Relaxed structures: MoSSe

In MoSSe, every Mo atom was replaced by Ti, W or Re. Each began in the structure of MoSSe, and the atoms and the lattice relaxed within its symmetry.

TiSSe (P-6m2), relaxed in PBE+D3(BJ) (GPAW):
{"group": "P-6m2", "cell": {"a": 3.384, "c": 23.678}, "sites": [["S", "2g", 0, 0, 0.1787], ["S", "2i", "2/3", "1/3", 0.0624], ["Se", "2g", 0, 0, 0.3092], ["Se", "2i", "2/3", "1/3", 0.4313], ["Ti", "1a", 0, 0, 0], ["Ti", "1b", 0, 0, 0.5], ["Ti", "2i", "2/3", "1/3", 0.2382]]}

ReSSe (P-6m2), unstable to distortion according to a learned potential, relaxed in PBE+D3(BJ) (GPAW) (doubtful):
{"group": "P-6m2", "cell": {"a": 3.146, "c": 24.89}, "sites": [["Re", "1a", 0, 0, 0], ["Re", "1b", 0, 0, 0.5], ["Re", "2i", "2/3", "1/3", 0.2377], ["S", "2g", 0, 0, 0.1769], ["S", "2i", "2/3", "1/3", 0.0629], ["Se", "2g", 0, 0, 0.3113], ["Se", "2i", "2/3", "1/3", 0.4292]]}

TiSSe (P-6m2), held on the lattice of MoSSe, relaxed in PBE+D3(BJ) (GPAW):
{"group": "P-6m2", "cell": {"a": 3.21, "c": 24.813}, "sites": [["S", "2g", 0, 0, 0.178], ["S", "2i", "2/3", "1/3", 0.0617], ["Se", "2g", 0, 0, 0.3078], ["Se", "2i", "2/3", "1/3", 0.4314], ["Ti", "1a", 0, 0, 0], ["Ti", "1b", 0, 0, 0.5], ["Ti", "2i", "2/3", "1/3", 0.2373]]}
